Tetragonal Zn6STe5 from first principles

The starting structure is that of ZnTe (F-43m), with 1/6 of the Te replaced by S in one ordered arrangement.

The geometry is from r2SCAN (VASP, 450 eV cutoff) under symmetry constraints. Single-point runs followed with the hybrid HSE06@PBE (GPAW). Values from PBEsol (Quantum ESPRESSO) and the machine-learned potential PET-MAD-S 1.6 follow a separate relaxation.

Computing times, on virtual CPUs of a shared AMD EPYC server
Method | k-points | One run
r2SCAN (VASP) | 6×6×2 | not given
r2SCAN (GPAW) | 6×6×2 | 13 min on 8 CPUs
PBEsol (Quantum ESPRESSO) | 6×6×2 | not given
HSE06@PBE (GPAW) | 4×4×1 | 2 min on 4 CPUs
PET-MAD-S 1.6 | n/a | under 1 s on 1 CPU
One run is the wall time to compute the 12-atom cell from scratch, at fixed geometry with those k-points, plus any analysis of its bands, orbitals and charges, which differs between methods.

Spin-orbit coupling is left out of the properties listed below, though the crystal holds Te. The formation energy's elemental references include the S8 molecule.

data_Zn6STe5
_symmetry_space_group_name_H-M 'P-4m2'
_symmetry_Int_Tables_number 115
_cell_length_a 4.247
_cell_length_b 4.247
_cell_length_c 17.889
_cell_angle_alpha 90
_cell_angle_beta 90
_cell_angle_gamma 90
loop_
_atom_site_label
_atom_site_fract_x
_atom_site_fract_y
_atom_site_fract_z
S1 0.5 0.5 0.5
Zn1 0.5 0 0.2609
Zn2 0 0.5 0.0868
Zn3 0 0.5 0.4339
Te1 0.5 0.5 0.1739
Te2 0 0 0
Te3 0 0 0.3474

At 0 K, PET-MAD-S 1.6 finds no imaginary vibration in a supercell of 48 atoms.

Property | Method and value
Band gap (eV) | r2SCAN gives 1.65, HSE06@PBE gives 1.97, PBEsol gives 1.12
Formation energy (eV/atom) | r2SCAN gives −0.605, PBEsol gives −0.433, PET-MAD-S 1.6 gives −0.636
Volume per atom (Å³) | r2SCAN gives 26.89, PBEsol gives 26.33, PET-MAD-S 1.6 gives 26.90
Bulk modulus (GPa) | PET-MAD-S 1.6 gives 50
Harmonic-mean electron mass (m_e) | r2SCAN gives 0.130
Harmonic-mean hole mass (m_e) | r2SCAN gives 0.26

In r2SCAN the gap is direct; the valence edge is mainly Te p; the conduction edge is mainly Zn s and Te s.